Relaxed structures: Mo3Zn

In Mo3Zn, every Zn atom was replaced by Mg, Cd or Hg. Each began in the structure of Mo3Zn, and the atoms and the lattice relaxed within its symmetry.

Mo3Zn (Pm-3n), relaxed in r2SCAN (our DFT code):
{"group": "Pm-3n", "cell": {"a": 4.928}, "sites": [["Mo", "6c", 0, 0.5, 0.25], ["Zn", "2a", 0, 0, 0]]}

Mo3Zn (Pm-3n), relaxed in PBEsol (our DFT code):
{"group": "Pm-3n", "cell": {"a": 4.899}, "sites": [["Mo", "6c", 0, 0.5, 0.25], ["Zn", "2a", 0, 0, 0]]}

Mo3Zn (Pm-3n), relaxed in LDA (GPAW):
{"group": "Pm-3n", "cell": {"a": 4.858}, "sites": [["Mo", "6c", 0, 0.5, 0.25], ["Zn", "2a", 0, 0, 0]]}

Mo3Zn (Pm-3n), relaxed in r2SCAN+rVV10 (VASP):
{"group": "Pm-3n", "cell": {"a": 4.925}, "sites": [["Mo", "6c", 0, 0.5, 0.25], ["Zn", "2a", 0, 0, 0]]}

Mo3Zn (Pm-3n), relaxed in MS-B86bl (VASP):
{"group": "Pm-3n", "cell": {"a": 4.924}, "sites": [["Mo", "6c", 0, 0.5, 0.25], ["Zn", "2a", 0, 0, 0]]}

Mo3Zn (Pm-3n), relaxed in HSE06 (our DFT code):
{"group": "Pm-3n", "cell": {"a": 4.914}, "sites": [["Mo", "6c", 0, 0.5, 0.25], ["Zn", "2a", 0, 0, 0]]}

Mo3Zn (Pm-3n), relaxed in HISS (our DFT code):
{"group": "Pm-3n", "cell": {"a": 4.899}, "sites": [["Mo", "6c", 0, 0.5, 0.25], ["Zn", "2a", 0, 0, 0]]}

Mo3Mg (Pm-3n), relaxed in r2SCAN (our DFT code):
{"group": "Pm-3n", "cell": {"a": 5.015}, "sites": [["Mg", "2a", 0, 0, 0], ["Mo", "6c", 0, 0.5, 0.25]]}

Mo3Mg (Pm-3n), relaxed in PBEsol (our DFT code):
{"group": "Pm-3n", "cell": {"a": 4.986}, "sites": [["Mg", "2a", 0, 0, 0], ["Mo", "6c", 0, 0.5, 0.25]]}

Mo3Mg (Pm-3n), relaxed in LDA (GPAW):
{"group": "Pm-3n", "cell": {"a": 4.945}, "sites": [["Mg", "2a", 0, 0, 0], ["Mo", "6c", 0, 0.5, 0.25]]}

Mo3Mg (Pm-3n), relaxed in r2SCAN+rVV10 (VASP):
{"group": "Pm-3n", "cell": {"a": 5.01}, "sites": [["Mg", "2a", 0, 0, 0], ["Mo", "6c", 0, 0.5, 0.25]]}

Mo3Mg (Pm-3n), relaxed in MS-B86bl (VASP):
{"group": "Pm-3n", "cell": {"a": 5.019}, "sites": [["Mg", "2a", 0, 0, 0], ["Mo", "6c", 0, 0.5, 0.25]]}

Mo3Mg (Pm-3n), relaxed in HSE06 (our DFT code):
{"group": "Pm-3n", "cell": {"a": 4.991}, "sites": [["Mg", "2a", 0, 0, 0], ["Mo", "6c", 0, 0.5, 0.25]]}

Mo3Mg (Pm-3n), relaxed in HISS (our DFT code):
{"group": "Pm-3n", "cell": {"a": 4.976}, "sites": [["Mg", "2a", 0, 0, 0], ["Mo", "6c", 0, 0.5, 0.25]]}

Mo3Cd (Pm-3n), relaxed in r2SCAN (our DFT code):
{"group": "Pm-3n", "cell": {"a": 5.066}, "sites": [["Cd", "2a", 0, 0, 0], ["Mo", "6c", 0, 0.5, 0.25]]}

Mo3Cd (Pm-3n), relaxed in PBEsol (our DFT code):
{"group": "Pm-3n", "cell": {"a": 5.033}, "sites": [["Cd", "2a", 0, 0, 0], ["Mo", "6c", 0, 0.5, 0.25]]}

Mo3Cd (Pm-3n), relaxed in LDA (GPAW):
{"group": "Pm-3n", "cell": {"a": 4.991}, "sites": [["Cd", "2a", 0, 0, 0], ["Mo", "6c", 0, 0.5, 0.25]]}

Mo3Cd (Pm-3n), relaxed in r2SCAN+rVV10 (VASP):
{"group": "Pm-3n", "cell": {"a": 5.064}, "sites": [["Cd", "2a", 0, 0, 0], ["Mo", "6c", 0, 0.5, 0.25]]}

Mo3Cd (Pm-3n), relaxed in MS-B86bl (VASP):
{"group": "Pm-3n", "cell": {"a": 5.064}, "sites": [["Cd", "2a", 0, 0, 0], ["Mo", "6c", 0, 0.5, 0.25]]}

Mo3Cd (Pm-3n), relaxed in HSE06 (our DFT code):
{"group": "Pm-3n", "cell": {"a": 5.047}, "sites": [["Cd", "2a", 0, 0, 0], ["Mo", "6c", 0, 0.5, 0.25]]}

Mo3Cd (Pm-3n), relaxed in HISS (our DFT code):
{"group": "Pm-3n", "cell": {"a": 5.033}, "sites": [["Cd", "2a", 0, 0, 0], ["Mo", "6c", 0, 0.5, 0.25]]}

Mo3Hg (Pm-3n), relaxed in PBEsol (our DFT code):
{"group": "Pm-3n", "cell": {"a": 5.047}, "sites": [["Hg", "2a", 0, 0, 0], ["Mo", "6c", 0, 0.5, 0.25]]}

Mo3Hg (Pm-3n), relaxed in LDA (GPAW):
{"group": "Pm-3n", "cell": {"a": 5.013}, "sites": [["Hg", "2a", 0, 0, 0], ["Mo", "6c", 0, 0.5, 0.25]]}

Mo3Hg (Pm-3n), relaxed in r2SCAN+rVV10 (VASP):
{"group": "Pm-3n", "cell": {"a": 5.079}, "sites": [["Hg", "2a", 0, 0, 0], ["Mo", "6c", 0, 0.5, 0.25]]}

Mo3Hg (Pm-3n), relaxed in MS-B86bl (VASP):
{"group": "Pm-3n", "cell": {"a": 5.074}, "sites": [["Hg", "2a", 0, 0, 0], ["Mo", "6c", 0, 0.5, 0.25]]}

Mo3Hg (Pm-3n), relaxed in HSE06 (our DFT code):
{"group": "Pm-3n", "cell": {"a": 5.058}, "sites": [["Hg", "2a", 0, 0, 0], ["Mo", "6c", 0, 0.5, 0.25]]}

Mo3Hg (Pm-3n), relaxed in HISS (our DFT code):
{"group": "Pm-3n", "cell": {"a": 5.043}, "sites": [["Hg", "2a", 0, 0, 0], ["Mo", "6c", 0, 0.5, 0.25]]}

Mo3Mg (Pm-3n), held on the lattice of Mo3Zn, relaxed in r2SCAN (our DFT code):
{"group": "Pm-3n", "cell": {"a": 4.928}, "sites": [["Mg", "2a", 0, 0, 0], ["Mo", "6c", 0, 0.5, 0.25]]}

Mo3Mg (Pm-3n), held on the lattice of Mo3Zn, relaxed in PBEsol (our DFT code):
{"group": "Pm-3n", "cell": {"a": 4.899}, "sites": [["Mg", "2a", 0, 0, 0], ["Mo", "6c", 0, 0.5, 0.25]]}

Mo3Mg (Pm-3n), held on the lattice of Mo3Zn, relaxed in LDA (GPAW):
{"group": "Pm-3n", "cell": {"a": 4.858}, "sites": [["Mg", "2a", 0, 0, 0], ["Mo", "6c", 0, 0.5, 0.25]]}

Mo3Mg (Pm-3n), held on the lattice of Mo3Zn, relaxed in r2SCAN+rVV10 (VASP):
{"group": "Pm-3n", "cell": {"a": 4.925}, "sites": [["Mg", "2a", 0, 0, 0], ["Mo", "6c", 0, 0.5, 0.25]]}

Mo3Mg (Pm-3n), held on the lattice of Mo3Zn, relaxed in MS-B86bl (VASP):
{"group": "Pm-3n", "cell": {"a": 4.924}, "sites": [["Mg", "2a", 0, 0, 0], ["Mo", "6c", 0, 0.5, 0.25]]}

Mo3Mg (Pm-3n), held on the lattice of Mo3Zn, relaxed in HSE06 (our DFT code):
{"group": "Pm-3n", "cell": {"a": 4.914}, "sites": [["Mg", "2a", 0, 0, 0], ["Mo", "6c", 0, 0.5, 0.25]]}

Mo3Mg (Pm-3n), held on the lattice of Mo3Zn, relaxed in HISS (our DFT code):
{"group": "Pm-3n", "cell": {"a": 4.899}, "sites": [["Mg", "2a", 0, 0, 0], ["Mo", "6c", 0, 0.5, 0.25]]}
